Relaxed structures: Hf3TiO8

In Hf3TiO8, every Hf atom was replaced by Zr or Sn. Each began in the structure of Hf3TiO8, and the atoms and the lattice relaxed within its symmetry.

TiSn3O8 (I-42m), unstable to distortion according to a learned potential, relaxed in PBEsol (VASP) (doubtful):
{"group": "I-42m", "cell": {"a": 4.978, "c": 10.654}, "sites": [["O", "8i", 0.2255, 0.2255, 0.658], ["O", "8i", 0.2321, 0.2321, 0.9137], ["Sn", "2b", 0, 0, 0.5], ["Sn", "4d", 0, 0.5, 0.25], ["Ti", "2a", 0, 0, 0]]}
